Relaxed structures: LaAlO3

In LaAlO3, every La atom was replaced by Ga or In. Each began in the structure of LaAlO3, and the atoms and the lattice relaxed within its symmetry.

InAlO3 (R-3c), held on the lattice of LaAlO3, relaxed in PBE (VASP):
{"group": "R-3c", "cell": {"a": 5.411, "c": 13.187}, "sites": [["Al", "6b", 0, 0, 0], ["In", "6a", 0, 0, 0.25], ["O", "18e", 0, 0.394, 0.75]]}
